Hf2Ti2CN3 (P4mm)

This crystal was built from Hf2Zr2CN3 (P4mm; itself made from HfN by substitution) by replacing Zr by Ti.

Method
Our DFT code relaxed the cell in r2SCAN, with our DFT code's soft PAW datasets, plane waves to 500 eV, Gaussian smearing of 0.1 eV. A copy was also relaxed with the hybrid HSE06 (our DFT code).

Computing times, on virtual CPUs of a shared AMD EPYC server
Method | k-points | One run
r2SCAN (our DFT code) | 11×11×4 | 52 s on 1 CPU
revTPSS (VASP) | 11×11×4 | not given
HSE06 (our DFT code) | 9×9×3 | 72 s on 2 CPUs
One run is the wall time to compute the 8-atom cell from scratch, at fixed geometry with those k-points, plus any analysis of its bands, orbitals and charges, which differs between methods.

The formation energy's elemental references include diamond-cubic C. The resistivity is only the part that phonons cause in a perfect, ordered crystal, by the Boltzmann equation with harmonic phonons and no thermal expansion. In tests, half of 74 compounds measured 1.1 to 2 times r2SCAN's value, or 1.2 to 2.1 times PBEsol's, in part from their defects. A quarter measured more, carbides often several times as much, and a few about a third less than was computed. Spin-orbit coupling is left out, and can matter with Hf: in tests with Ta, W, Re, Ir and Pt, leaving it out put the resistivity 4 to 36% low. The mean over directions is the inverse of the mean conductivity, and is near a polycrystal's value. HSE06 tends to make a metal's bands too wide and its moments too large, so a GGA is often nearer to measurement.

Structure
The crystal is tetragonal (P4mm). Its primitive cell in JSON:
{"lattice_angstrom": [[3.1239, 0.0, 0.0], [0.0, 3.1239, 0.0], [0.0, 0.0, 8.9176]], "species": ["C", "N", "N", "N", "Ti", "Ti", "Hf", "Hf"], "fractional": [[0.5, 0.5, 0.9928], [0.0, 0.0, 0.2537], [0.5, 0.5, 0.5027], [0.0, 0.0, 0.7534], [0.0, 0.0, 0.9854], [0.5, 0.5, 0.763], [0.5, 0.5, 0.2353], [0.0, 0.0, 0.5138]]}

Properties
Method | Formation energy (eV/atom) | Volume per atom (Å³) | Resistivity from phonons at 300 K (mean over directions), in μΩ cm
r2SCAN | −1.725 | 10.88 | 27.4
HSE06 | −1.622 | 10.79 | n/a

It has no band gap in r2SCAN, and the states at the Fermi level are mainly Ti d and Hf d. It has none in HSE06 either.

Stability
At 0 K, r2SCAN finds no imaginary vibration in a supercell of 256 atoms.